Computed properties of Pt3Li3Sn2 (Pmm2)

Pt3Li3Sn2 was built from Pt3Cd3Sn2 (Pmm2; itself made from Ag3Sn by substitution) by replacing Cd by Li.

How was it computed?
PBE: plane-wave DFT (GPAW), gave the structure

Computing times, on virtual CPUs of a shared server
Method | k-points | One run
PBE (GPAW) | 11×5×6 | 3 min on 6 CPUs
One run is the wall time to compute the 8-atom cell from scratch, at fixed geometry with those k-points, plus any analysis of its bands, orbitals and charges, which differs between methods.

An atom moved by 0.9 Å as the cell relaxed, so its bonds may not be those that it was built with. The cell's proportions changed by 53% as it relaxed. The density of states is a broadened average over interpolated bands, and can be 20% or more from the value at the Fermi level itself.

What does the calculation predict?
Property | PBE
Formation energy (eV/atom) | −0.514
Volume per atom (Å³) | 16.26
Density of states at E_F (states/eV per atom) | 0.28

It has no band gap in PBE, and the states at the Fermi level are mainly Pt d. Local-orbital LDA in the program SIESTA has no result, as its relaxation didn't settle in 14 steps. The machine-learned potential PET-OMAD-S has no result, as it relaxes the parent to another structure.

Where are the atoms?
data_Pt3Li3Sn2
_symmetry_space_group_name_H-M 'Pmm2'
_symmetry_Int_Tables_number 25
_cell_length_a 3.033
_cell_length_b 9.081
_cell_length_c 4.722
_cell_angle_alpha 90
_cell_angle_beta 90
_cell_angle_gamma 90
loop_
_atom_site_label
_atom_site_fract_x
_atom_site_fract_y
_atom_site_fract_z
Li1 0.5 0 0.8946
Li2 0.5 0.2594 0.216
Sn1 0 0 0.4
Sn2 0.5 0.5 0.6615
Pt1 0 0.5 0.1618
Pt2 0 0.2458 0.725